Relaxed structures: Ca3Pd4Al4

One point defect at a time was put into Ca3Pd4Al4: Ca vacancy; Pd vacancy. The perfect cell has 33 atoms. Its lattice was held, and the atoms relaxed.

Ca3Pd4Al4 (I-42m), relaxed in r2SCAN:
{"group": "I-42m", "cell": {"a": 7.717, "c": 7.717}, "sites": [["Al", "8i", 0.1277, 0.1277, 0.1272], ["Ca", "2b", 0, 0, 0.5], ["Ca", "4c", 0, 0.5, 0], ["Pd", "8i", 0.1903, 0.1903, 0.8091]]}

Ca3Pd4Al4 (I-42m), relaxed in PBEsol:
{"group": "I-42m", "cell": {"a": 7.68, "c": 7.68}, "sites": [["Al", "8i", 0.1291, 0.1291, 0.8714], ["Ca", "2b", 0, 0, 0.5], ["Ca", "4c", 0, 0.5, 0], ["Pd", "8i", 0.1891, 0.1891, 0.1896]]}

Ca3Pd4Al4 (I-42m), relaxed in r2SCAN+D3(BJ):
{"group": "I-42m", "cell": {"a": 7.669, "c": 7.669}, "sites": [["Al", "8i", 0.1276, 0.1276, 0.1271], ["Ca", "2b", 0, 0, 0.5], ["Ca", "4c", 0, 0.5, 0], ["Pd", "8i", 0.1908, 0.1908, 0.8086]]}

A neutral Ca vacancy in Ca3Pd4Al4 (I-42m), 33-atom cell, relaxed in r2SCAN:
{"group": "I222", "cell": {"a": 7.717, "b": 7.717, "c": 23.151}, "sites": [["Al", "8k", 0.1244, 0.13, 0.3764], ["Al", "8k", 0.1255, 0.1315, 0.7097], ["Al", "8k", 0.1493, 0.1202, 0.0405], ["Ca", "2c", 0, 0, 0.5], ["Ca", "2d", 0, 0.5, 0], ["Ca", "4i", 0, 0, 0.1658], ["Ca", "4j", 0, 0.5, 0.1767], ["Ca", "4j", 0, 0.5, 0.3555], ["Pd", "8k", 0.1683, 0.2002, 0.934], ["Pd", "8k", 0.1862, 0.1956, 0.2715], ["Pd", "8k", 0.2081, 0.1759, 0.605]]}

A neutral Ca vacancy in Ca3Pd4Al4 (I-42m), 33-atom cell, relaxed in PBEsol:
{"group": "I222", "cell": {"a": 7.68, "b": 7.68, "c": 23.04}, "sites": [["Al", "8k", 0.1233, 0.3652, 0.1222], ["Al", "8k", 0.1281, 0.3688, 0.7897], ["Al", "8k", 0.1563, 0.3801, 0.4593], ["Ca", "2c", 0, 0, 0.5], ["Ca", "2d", 0, 0.5, 0], ["Ca", "4i", 0, 0, 0.1498], ["Ca", "4i", 0, 0, 0.325], ["Ca", "4j", 0, 0.5, 0.3342], ["Pd", "8k", 0.1613, 0.2992, 0.5661], ["Pd", "8k", 0.1851, 0.305, 0.2277], ["Pd", "8k", 0.2088, 0.3273, 0.8946]]}

A neutral Ca vacancy in Ca3Pd4Al4 (I-42m), 33-atom cell, relaxed in r2SCAN+D3(BJ):
{"group": "I222", "cell": {"a": 7.669, "b": 7.669, "c": 23.007}, "sites": [["Al", "8k", 0.1228, 0.3687, 0.1231], ["Al", "8k", 0.1258, 0.369, 0.7904], ["Al", "8k", 0.1524, 0.381, 0.4596], ["Ca", "2c", 0, 0, 0.5], ["Ca", "2d", 0, 0.5, 0], ["Ca", "4i", 0, 0, 0.1448], ["Ca", "4i", 0, 0, 0.3228], ["Ca", "4j", 0, 0.5, 0.3341], ["Pd", "8k", 0.1655, 0.2977, 0.5665], ["Pd", "8k", 0.1863, 0.3026, 0.2282], ["Pd", "8k", 0.2118, 0.3258, 0.8951]]}

A neutral Pd vacancy in Ca3Pd4Al4 (I-42m), 33-atom cell, relaxed in r2SCAN:
32
Lattice="0 0 7.7169 -7.7169 0 0 -3.8584 -11.5753 -3.8584" pbc="T T T"
Al -10.46 -10.337 -2.674
Al -5.79 -9.59 -1.927
Pd -6.158 -6.983 -1.558
Pd -8.457 -9.186 -1.547
Al -8.623 -6.686 -1.037
Ca -3.722 -7.711 -0.043
Ca -3.998 -3.858 0.136
Ca -7.859 -3.718 0.143
Pd -6.17 -9.186 0.741
Al -8.666 -8.719 0.949
Al -6.68 -6.686 0.906
Al -1.124 -0.684 1.124
Pd -9.166 -6.209 1.449
Pd -6.373 -1.314 1.579
Pd -10.196 -9.98 2.479
Pd -5.446 -5.304 2.522
Pd -2.476 -2.359 2.476
Al -5.042 -10.337 2.744
Al -2.947 -4.81 2.947
Al -5 -2.85 3.007
Ca -7.674 -7.711 3.722
Ca -3.8 -7.613 3.8
Ca -3.868 -0.032 3.868
Ca -7.853 -3.858 3.998
Ca -7.696 -0.047 3.97
Al -3.007 -2.85 5
Al -5.056 -4.974 5.056
Pd -2.522 -5.304 5.446
Pd -5.501 -2.424 5.501
Pd -1.579 -1.314 6.373
Al -6.867 -0.831 6.867
Ca -3.97 -0.047 7.696

A neutral Pd vacancy in Ca3Pd4Al4 (I-42m), 33-atom cell, relaxed in PBEsol:
32
Lattice="0 0 7.68 -7.68 0 0 -3.84 -11.52 -3.84" pbc="T T T"
Al -10.387 -10.264 -2.636
Al -5.757 -9.559 -1.923
Pd -6.13 -6.988 -1.55
Pd -8.38 -9.14 -1.535
Al -8.58 -6.647 -1.052
Ca -3.694 -7.671 -0.035
Ca -3.952 -0.047 -0.016
Ca -3.969 -3.834 0.141
Ca -7.814 -3.696 0.134
Pd -6.145 -9.14 0.7
Al -8.628 -8.692 0.948
Al -6.627 -6.647 0.9
Al -1.124 -0.692 1.124
Pd -9.106 -6.184 1.426
Pd -6.344 -1.295 1.564
Pd -10.161 -9.924 2.481
Pd -5.421 -5.274 2.533
Pd -2.472 -2.355 2.472
Al -5.044 -10.264 2.707
Al -2.924 -4.805 2.924
Al -4.985 -2.827 2.985
Ca -7.645 -7.671 3.694
Ca -3.794 -7.576 3.794
Ca -3.858 -0.04 3.858
Ca -7.821 -3.834 3.969
Ca -7.664 -0.047 3.952
Al -2.985 -2.827 4.985
Al -5.066 -4.966 5.066
Pd -2.533 -5.274 5.421
Pd -5.473 -2.426 5.473
Pd -1.564 -1.295 6.344
Al -6.822 -0.826 6.822

A neutral Pd vacancy in Ca3Pd4Al4 (I-42m), 33-atom cell, relaxed in r2SCAN+D3(BJ):
32
Lattice="0 0 7.669 -7.669 0 0 -3.8345 -11.5034 -3.8345" pbc="T T T"
Al -10.418 -10.264 -2.65
Al -5.73 -9.542 -1.939
Pd -8.402 -9.136 -1.552
Pd -6.107 -6.953 -1.562
Al -8.557 -6.646 -1.041
Ca -3.686 -7.664 -0.05
Ca -3.975 -3.833 0.142
Ca -7.808 -3.694 0.139
Pd -6.117 -9.136 0.733
Al -8.603 -8.666 0.934
Al -6.628 -6.646 0.888
Al -1.123 -0.679 1.123
Pd -9.106 -6.161 1.437
Pd -6.332 -1.31 1.579
Pd -10.127 -9.908 2.458
Pd -5.425 -5.275 2.509
Pd -2.46 -2.341 2.46
Al -5.019 -10.264 2.749
Al -2.931 -4.781 2.931
Al -4.974 -2.834 2.996
Ca -7.619 -7.664 3.686
Ca -3.768 -7.561 3.768
Ca -3.847 -0.033 3.847
Ca -7.811 -3.833 3.975
Ca -7.65 -0.046 3.954
Al -5.034 -4.942 5.034
Al -2.996 -2.834 4.974
Pd -2.509 -5.275 5.425
Pd -5.48 -2.403 5.48
Pd -1.579 -1.31 6.332
Al -6.832 -0.816 6.832
Ca -3.954 -0.046 7.65
